Relaxed structures: TiSe2

In a sheet of TiSe2, every Ti atom was replaced by V or W. Each began in the structure of TiSe2, and the atoms and the in-plane lattice relaxed within its symmetry.

A sheet of TiSe2, relaxed in PBEsol (GPAW):
3
Lattice="0 -3.4604 0 2.9968 1.7302 0 0 0 16.6764" pbc="T T F"
Se 2.497 -0.865 6.779
Ti 1.498 0.865 8.338
Se 0.499 -0.865 9.898

A sheet of TiSe2, relaxed in revPBE (SIESTA):
3
Lattice="0 -3.6142 0 3.1296 1.8071 0 0 0 16.6764" pbc="T T F"
Se 2.608 -0.904 6.775
Ti 1.565 0.904 8.338
Se 0.522 -0.904 9.902

A sheet of VSe2, spin-polarized, relaxed in PBEsol (GPAW):
3
Lattice="0 -3.2679 0 2.8301 1.634 0 0 0 16.0803" pbc="T T F"
Se 2.358 -0.817 6.457
V 1.415 0.817 8.04
Se 0.472 -0.817 9.623

A sheet of VSe2, spin-polarized, relaxed in revPBE (SIESTA) (doubtful):
3
Lattice="0 -3.4889 0 3.0212 1.7445 0 0 0 16.0803" pbc="T T F"
Se 2.518 -0.872 6.467
V 1.511 0.872 8.04
Se 0.504 -0.872 9.613

A sheet of WSe2, unstable to distortion according to a learned potential, relaxed in PBEsol (GPAW):
3
Lattice="0 -3.2246 0 2.7923 1.6123 0 0 0 16.1785" pbc="T T F"
Se 2.327 -0.806 6.358
W 1.396 0.806 8.089
Se 0.465 -0.806 9.821

A sheet of WSe2, unstable to distortion according to a learned potential, relaxed in revPBE (SIESTA):
3
Lattice="0 -3.3568 0 2.9068 1.6784 0 0 0 16.1785" pbc="T T F"
Se 2.422 -0.839 6.349
W 1.453 0.839 8.089
Se 0.485 -0.839 9.829

A sheet of WSe2, held on the lattice of TiSe2, relaxed in PBEsol (GPAW):
3
Lattice="0 -3.4596 0 2.9982 1.7298 0 0 0 16.6764" pbc="T T F"
Se 2.499 -0.865 6.739
W 1.499 0.865 8.338
Se 0.499 -0.865 9.937

A sheet of WSe2, held on the lattice of TiSe2, relaxed in revPBE (SIESTA):
3
Lattice="0 -3.614 0 3.1298 1.807 0 0 0 16.6764" pbc="T T F"
Se 2.608 -0.903 6.739
W 1.565 0.903 8.338
Se 0.522 -0.903 9.937
